Crystal record: In4AgAl3 (P4/mmm)

In4AgAl3 was built from Mg4AgSn3 (P4/mmm) by replacing Sn by Al, then replacing Mg by In.

The DFT code relaxed the cell in r2SCAN, with the DFT code's soft PAW datasets, plane waves to 500 eV, Gaussian smearing of 0.1 eV. A copy was also relaxed with the hybrid HSE06 and PBEsol.

Computing times, on virtual CPUs of a shared AMD EPYC server
Method | k-points | One run
r2SCAN | 13×13×2 | 55 s on 1 CPU
PBEsol | 13×13×2 | 38 s on 1 CPU
r2SCAN+SOC | 13×13×2 | 67 s on 6 CPUs
HSE06 | 11×11×2 | 37 s on 6 CPUs
HSEsol+SOC | 11×11×2 | 2 min on 16 CPUs
One run is the wall time to compute the 8-atom cell from scratch, at fixed geometry with those k-points, plus any analysis of its bands, orbitals and charges, which differs between methods.

A machine-learned potential finds that this structure, once disturbed, distorts and gains at least 20 meV per atom. r2SCAN: This metal's shear constants change too much with the k-mesh or smearing to give. HSE06 tends to make a metal's bands too wide and its moments too large, so a GGA is often nearer to measurement. The density of states is a broadened average over interpolated bands, and can be 20% or more from the value at the Fermi level itself.

The crystal is tetragonal (P4/mmm). Its primitive cell in extended XYZ format, in Å:
8
Lattice="3.1618 0 0 0 3.1618 0 0 0 16.7315" pbc="T T T"
In 0 0 2.058
In 0 0 14.674
In 0 0 6.261
In 0 0 10.471
Ag 1.581 1.581 0
Al 1.581 1.581 8.366
Al 1.581 1.581 4.162
Al 1.581 1.581 12.57

Property | Method and value
Formation energy (eV/atom) | r2SCAN gives 0.154, HSE06 gives 0.124, PBEsol gives 0.113
Volume per atom (Å³) | r2SCAN gives 20.91, HSE06 gives 21.33, PBEsol gives 20.66
Bulk modulus (GPa) | r2SCAN gives 59, PBEsol gives 61
Density of states at E_F (states/eV per atom) | r2SCAN gives 0.37, HSE06 gives 0.38, PBEsol gives 0.40
Highest phonon at Γ (cm⁻¹) | HSE06 gives 209, PBEsol gives 212

It has no band gap in r2SCAN, and the states at the Fermi level are mainly In p and Al p. It has none in HSE06 or HSEsol+SOC either.

At 0 K, PBEsol finds no imaginary vibration at the zone centre, though HSE06 finds it unstable against strain. In r2SCAN it is unstable against its elements.